Relaxed structures: In2NAs

The amount of Cd in strained In2NAs was varied, by putting it in place of one In atom (3-fold site) in cells of 28, 16 and 8 atoms. In each cell the atoms and the lattice normal to the strained plane relaxed.

Cd substituting for In (3-fold site) in In2NAs (R3m), under -2% of biaxial strain in the (0001) plane (on the ordered crystal's own axes), 7.14% Cd, relaxed in PBE:
{"group": "R3", "cell": {"a": 10.178, "c": 20.331}, "sites": [["As", "3a", 0, 0, 0.9938], ["As", "9b", 0.0476, 0.2371, 0.6624], ["As", "9b", 0.1453, 0.7182, 0.9948], ["Cd", "3a", 0, 0, 0.8604], ["In", "3a", 0, 0, 0.3926], ["In", "9b", 0.0449, 0.2341, 0.06], ["In", "9b", 0.0493, 0.2382, 0.5292], ["In", "9b", 0.1402, 0.7115, 0.8624], ["In", "9b", 0.1405, 0.7155, 0.393], ["N", "3a", 0, 0, 0.4998], ["N", "9b", 0.0449, 0.2378, 0.1671], ["N", "9b", 0.1338, 0.7166, 0.499]]}

Cd substituting for In (3-fold site) in In2NAs (R3m), under -2% of biaxial strain in the (0001) plane (on the ordered crystal's own axes), 12.5% Cd, relaxed in PBE:
{"group": "R3m", "cell": {"a": 7.694, "c": 20.376}, "sites": [["As", "3a", 0, 0, 0.0097], ["As", "9b", 0.0037, 0.5018, 0.0038], ["Cd", "3a", 0, 0, 0.1414], ["In", "3a", 0, 0, 0.6067], ["In", "9b", 0.0101, 0.5051, 0.6061], ["In", "9b", 0.169, 0.3379, 0.4705], ["N", "3a", 0, 0, 0.4995], ["N", "9b", 0.0121, 0.5061, 0.5006]]}

Cd substituting for In (3-fold site) in In2NAs (R3m), under -2% of biaxial strain in the (0001) plane (on the ordered crystal's own axes), 25% Cd, relaxed in PBE:
8
Lattice="-1.9235 -3.3316 0 -1.9235 3.3316 0 0 2.2211 -13.7806" pbc="T T T"
In -1.924 3.332 -12.496
N -1.924 3.332 -10.307
In -1.924 1.111 -9.705
As -1.924 1.111 -7.013
In -1.924 -1.111 -5.583
N -1.924 -1.111 -3.503
Cd -1.924 3.332 -2.953
As -1.924 3.332 -0.118
